W3MoN4 (Pm)

The starting structure is that of WN (P6_3mc), with 1/4 of the W replaced by Mo in one ordered arrangement.

Method
Structure relaxed by r2SCAN in a DFT program. Relaxed separately: PBEsol.

Computing times, on virtual CPUs of a shared AMD EPYC server
Method | k-points | One run
r2SCAN | 8×14×6 | 1.8 min on 1 CPU
PBEsol | 8×14×6 | 96 s on 1 CPU
r2SCAN+SOC | 8×14×6 | 3.7 min on 2 CPUs
HSE06 | 7×11×5 | 2.9 min on 4 CPUs
HISS+SOC | 7×11×5 | 4 min on 16 CPUs
PBEsol+DMFT (w2dynamics) | 12×8×6 | not given
One run is the wall time to compute the 8-atom cell from scratch, at fixed geometry with those k-points, plus any analysis of its bands, orbitals and charges, which differs between methods. DMFT's k-points and times are for primitive cells, which can have fewer atoms, and one run covers its bands and all the iterations of its loop.

The resistivity is only the part that phonons cause in a perfect, ordered crystal, by the Boltzmann equation with harmonic phonons and no thermal expansion. In tests, half of 74 compounds measured 1.1 to 2 times r2SCAN's value, or 1.2 to 2.1 times PBEsol's, in part from their defects. A quarter measured more, carbides often several times as much, and a few about a third less than was computed. Spin-orbit coupling is left out, and can matter with W: in tests with Ta, W, Re, Ir and Pt, leaving it out put the resistivity 4 to 36% low. With a mean free path under about 3 nm a real metal's resistivity begins to saturate. That is left out, and may be why PBEsol puts titanium's and vanadium's about 25% high. Vanadium's is 60% high in r2SCAN, which makes its coupling too strong. The mean over directions is the inverse of the mean conductivity, and is near a polycrystal's value.

Structure
The crystal is monoclinic (Pm). Its primitive cell in extended XYZ format, in Å:
8
Lattice="5.0412 0 -0.0019 0 2.9109 0 -0.0024 0 6.3733" pbc="T T T"
N 1.664 1.455 0.209
N 0.836 0 3.403
N 4.215 0 0.196
N 3.364 1.455 3.369
Mo 3.359 1.455 5.369
W 1.675 1.455 2.19
W 0.84 0 5.389
W 4.205 0 2.173

Properties
Property | r2SCAN | PBEsol
Formation energy (eV/atom) | −0.151 | −0.231
Volume per atom (Å³) | 11.69 | 11.54
Resistivity from phonons at 300 K (mean over directions), in μΩ cm | n/a | 53.7
Bulk modulus (GPa) | n/a | 311

It has no band gap in r2SCAN, and the states at the Fermi level are mainly W d and Mo d. It has none in HSE06 or HISS+SOC either. Dynamical mean-field theory (PBEsol+DMFT in w2dynamics; U = 3.7 eV and J = 0.53 eV on Mo d; a static U of 6 eV on N p) describes the paramagnet at 600 K. Such results depend on U and J, and some true Mott insulators stay metals. The paramagnet is a Fermi liquid. It has a mass enhancement of 1.0 and no large unscreened d moment.

Stability
At 0 K, r2SCAN finds no imaginary vibration in a supercell of 128 atoms, though the machine-learned potential PET-MAD-S 1.6 finds a vibration that is very soft or unstable.